Relaxed structures: WMo

A uniaxial stress strained WMo along [111]. Positive strain is tensile. The atoms and the rest of the lattice relaxed, so that the only stress is the imposed one.

WMo (Pm-3m), -1.5% uniaxial strain along [111], relaxed in PBEsol (VASP):
{"group": "R-3m", "cell": {"a": 4.467, "c": 5.363}, "sites": [["Mo", "3a", 0, 0, 0], ["W", "3b", 0, 0, 0.5]]}

WMo (Pm-3m), -3% uniaxial strain along [111], relaxed in PBEsol (VASP):
{"group": "R-3m", "cell": {"a": 4.488, "c": 5.282}, "sites": [["Mo", "3a", 0, 0, 0], ["W", "3b", 0, 0, 0.5]]}

WMo (Pm-3m), -4.5% uniaxial strain along [111], relaxed in PBEsol (VASP):
{"group": "R-3m", "cell": {"a": 4.508, "c": 5.2}, "sites": [["Mo", "3a", 0, 0, 0], ["W", "3b", 0, 0, 0.5]]}

WMo (Pm-3m), -4.5% uniaxial strain along [111], other dimensions held, relaxed in PBEsol (VASP):
{"group": "R-3m", "cell": {"a": 4.446, "c": 5.2}, "sites": [["Mo", "3a", 0, 0, 0], ["W", "3b", 0, 0, 0.5]]}
